Relaxed structures: Sb4Te3

A uniaxial stress strained Sb4Te3 along [0001]. Positive strain is tensile. The atoms and the rest of the lattice relaxed, so that the only stress is the imposed one.

Sb4Te3 (R-3m), relaxed in SCAN+rVV10 (VASP):
{"group": "R-3m", "cell": {"a": 4.319, "c": 81.24}, "sites": [["Sb", "6c", 0, 0, 0.0325], ["Sb", "6c", 0, 0, 0.2518], ["Sb", "6c", 0, 0, 0.32], ["Sb", "6c", 0, 0, 0.4628], ["Te", "6c", 0, 0, 0.1054], ["Te", "6c", 0, 0, 0.183], ["Te", "6c", 0, 0, 0.3937]]}

Sb4Te3 (R-3m), -1.2% uniaxial strain along [0001], relaxed in r2SCAN+D3(BJ) (VASP):
{"group": "R-3m", "cell": {"a": 4.311, "c": 83.063}, "sites": [["Sb", "6c", 0, 0, 0.0321], ["Sb", "6c", 0, 0, 0.251], ["Sb", "6c", 0, 0, 0.3196], ["Sb", "6c", 0, 0, 0.4627], ["Te", "6c", 0, 0, 0.1057], ["Te", "6c", 0, 0, 0.1838], ["Te", "6c", 0, 0, 0.3953]]}

Sb4Te3 (R-3m), -1.2% uniaxial strain along [0001], relaxed in rev-vdW-DF2 (VASP):
{"group": "R-3m", "cell": {"a": 4.355, "c": 81.94}, "sites": [["Sb", "6c", 0, 0, 0.0326], ["Sb", "6c", 0, 0, 0.2509], ["Sb", "6c", 0, 0, 0.3196], ["Sb", "6c", 0, 0, 0.4635], ["Te", "6c", 0, 0, 0.1061], ["Te", "6c", 0, 0, 0.1826], ["Te", "6c", 0, 0, 0.3949]]}

Sb4Te3 (R-3m), -1.2% uniaxial strain along [0001], relaxed in SCAN+rVV10 (VASP):
{"group": "R-3m", "cell": {"a": 4.331, "c": 80.3}, "sites": [["Sb", "6c", 0, 0, 0.0326], ["Sb", "6c", 0, 0, 0.2517], ["Sb", "6c", 0, 0, 0.32], ["Sb", "6c", 0, 0, 0.4631], ["Te", "6c", 0, 0, 0.1056], ["Te", "6c", 0, 0, 0.1825], ["Te", "6c", 0, 0, 0.3937]]}

Sb4Te3 (R-3m), +1.2% uniaxial strain along [0001], relaxed in r2SCAN+D3(BJ) (VASP):
{"group": "R-3m", "cell": {"a": 4.289, "c": 85.081}, "sites": [["Sb", "6c", 0, 0, 0.0319], ["Sb", "6c", 0, 0, 0.2507], ["Sb", "6c", 0, 0, 0.3195], ["Sb", "6c", 0, 0, 0.4623], ["Te", "6c", 0, 0, 0.1057], ["Te", "6c", 0, 0, 0.1845], ["Te", "6c", 0, 0, 0.3959]]}

Sb4Te3 (R-3m), +1.2% uniaxial strain along [0001], relaxed in rev-vdW-DF2 (VASP):
{"group": "R-3m", "cell": {"a": 4.328, "c": 83.931}, "sites": [["Sb", "6c", 0, 0, 0.0325], ["Sb", "6c", 0, 0, 0.2508], ["Sb", "6c", 0, 0, 0.3194], ["Sb", "6c", 0, 0, 0.4631], ["Te", "6c", 0, 0, 0.106], ["Te", "6c", 0, 0, 0.1832], ["Te", "6c", 0, 0, 0.3953]]}

Sb4Te3 (R-3m), +1.2% uniaxial strain along [0001], relaxed in SCAN+rVV10 (VASP):
{"group": "R-3m", "cell": {"a": 4.308, "c": 82.251}, "sites": [["Sb", "6c", 0, 0, 0.0323], ["Sb", "6c", 0, 0, 0.2519], ["Sb", "6c", 0, 0, 0.32], ["Sb", "6c", 0, 0, 0.4624], ["Te", "6c", 0, 0, 0.1051], ["Te", "6c", 0, 0, 0.1836], ["Te", "6c", 0, 0, 0.3937]]}

Sb4Te3 (R-3m), +2.4% uniaxial strain along [0001], relaxed in r2SCAN+D3(BJ) (VASP):
{"group": "R-3m", "cell": {"a": 4.279, "c": 86.09}, "sites": [["Sb", "6c", 0, 0, 0.0317], ["Sb", "6c", 0, 0, 0.2506], ["Sb", "6c", 0, 0, 0.3195], ["Sb", "6c", 0, 0, 0.4621], ["Te", "6c", 0, 0, 0.1057], ["Te", "6c", 0, 0, 0.1849], ["Te", "6c", 0, 0, 0.3962]]}

Sb4Te3 (R-3m), +2.4% uniaxial strain along [0001], relaxed in rev-vdW-DF2 (VASP):
{"group": "R-3m", "cell": {"a": 4.315, "c": 84.926}, "sites": [["Sb", "6c", 0, 0, 0.0324], ["Sb", "6c", 0, 0, 0.2508], ["Sb", "6c", 0, 0, 0.3194], ["Sb", "6c", 0, 0, 0.4629], ["Te", "6c", 0, 0, 0.1059], ["Te", "6c", 0, 0, 0.1835], ["Te", "6c", 0, 0, 0.3954]]}

Sb4Te3 (R-3m), +2.4% uniaxial strain along [0001], relaxed in SCAN+rVV10 (VASP):
{"group": "R-3m", "cell": {"a": 4.298, "c": 83.226}, "sites": [["Sb", "6c", 0, 0, 0.0321], ["Sb", "6c", 0, 0, 0.2523], ["Sb", "6c", 0, 0, 0.32], ["Sb", "6c", 0, 0, 0.4618], ["Te", "6c", 0, 0, 0.1046], ["Te", "6c", 0, 0, 0.1845], ["Te", "6c", 0, 0, 0.3935]]}

Sb4Te3 (R-3m), +2.4% uniaxial strain along [0001], other dimensions held, relaxed in r2SCAN+D3(BJ) (VASP):
{"group": "R-3m", "cell": {"a": 4.299, "c": 86.09}, "sites": [["Sb", "6c", 0, 0, 0.0317], ["Sb", "6c", 0, 0, 0.2506], ["Sb", "6c", 0, 0, 0.3194], ["Sb", "6c", 0, 0, 0.462], ["Te", "6c", 0, 0, 0.1056], ["Te", "6c", 0, 0, 0.1851], ["Te", "6c", 0, 0, 0.3962]]}

Sb4Te3 (R-3m), +2.4% uniaxial strain along [0001], other dimensions held, relaxed in rev-vdW-DF2 (VASP):
{"group": "R-3m", "cell": {"a": 4.341, "c": 84.926}, "sites": [["Sb", "6c", 0, 0, 0.0323], ["Sb", "6c", 0, 0, 0.2508], ["Sb", "6c", 0, 0, 0.3193], ["Sb", "6c", 0, 0, 0.4628], ["Te", "6c", 0, 0, 0.1059], ["Te", "6c", 0, 0, 0.1837], ["Te", "6c", 0, 0, 0.3956]]}

Sb4Te3 (R-3m), +2.4% uniaxial strain along [0001], other dimensions held, relaxed in SCAN+rVV10 (VASP):
{"group": "R-3m", "cell": {"a": 4.319, "c": 83.226}, "sites": [["Sb", "6c", 0, 0, 0.032], ["Sb", "6c", 0, 0, 0.2524], ["Sb", "6c", 0, 0, 0.32], ["Sb", "6c", 0, 0, 0.4616], ["Te", "6c", 0, 0, 0.1045], ["Te", "6c", 0, 0, 0.1848], ["Te", "6c", 0, 0, 0.3935]]}
